Relaxed structures: HfZrO4

In HfZrO4, every Zr atom was replaced by Ti, V or Sn. Each began in the structure of HfZrO4, and the atoms and the lattice relaxed within its symmetry.

HfVO4 (R-3m), held on the lattice of HfZrO4, spin-polarized, relaxed in PBEsol (VASP):
{"group": "R-3m", "cell": {"a": 3.566, "c": 17.47}, "sites": [["Hf", "3a", 0, 0, 0], ["O", "6c", 0, 0, 0.1302], ["O", "6c", 0, 0, 0.3783], ["V", "3b", 0, 0, 0.5]]}
